Orthorhombic K2AuBr3Cl from first principles

This crystal was built from Rb2AgBr3Cl (Amm2) by replacing Ag by Au, then replacing Rb by K.

How was it computed?
The geometry is from r2SCAN (500 eV cutoff) under symmetry constraints. Values from the hybrid HSE06 and PBEsol follow a separate relaxation.

Computing times, on virtual CPUs of a shared AMD EPYC server
Method | k-points | One run
r2SCAN | 8×5×5 | 72 s on 1 CPU
PBEsol | 8×5×5 | 39 s on 1 CPU
HSE06 | 7×4×4 | 61 s on 4 CPUs
HISS | 7×4×4 | 97 s on 2 CPUs
One run is the wall time to compute the 7-atom cell from scratch, at fixed geometry with those k-points, plus any analysis of its bands, orbitals and charges, which differs between methods.

The formation energy's elemental references include the Br2 molecule. HSE06 tends to make a metal's bands too wide and its moments too large, so a GGA is often nearer to measurement. The density of states is a broadened average over interpolated bands, and can be 20% or more from the value at the Fermi level itself.

What does the calculation predict?
Property | Method and value
Formation energy (eV/atom) | r2SCAN gives −1.359, HSE06 gives −1.217, PBEsol gives −1.209
Volume per atom (Å³) | r2SCAN gives 32.99, HSE06 gives 34.21, PBEsol gives 32.01
Bulk modulus (GPa) | HSE06 gives 11, PBEsol gives 13
Density of states within 0.4 eV of E_F (states/eV per atom) | r2SCAN gives 0.31, HSE06 gives 0.30, PBEsol gives 0.29
Shear modulus (GPa) | HSE06 gives 6, PBEsol gives 7
Debye temperature from elasticity (K) | HSE06 gives 127, PBEsol gives 135

It has no band gap in r2SCAN, and the states at the Fermi level are mainly Br p and Au d. It has none in HSE06 or HISS either.

What is known of its stability?
At 0 K, r2SCAN finds no imaginary vibration at the zone centre.

Where are the atoms?
Orthorhombic, Amm2 (No. 38), with a = 4.215 Å, b = 10.245 Å, c = 10.695 Å
Cl 2b (1/2, 0, 0.9785)
Br 2b (1/2, 0, 0.5095), 4e (1/2, 0.2483, 0.2498)
K 4d (0, 0.2385, 0.0001)
Au 2b (1/2, 0, 0.7480)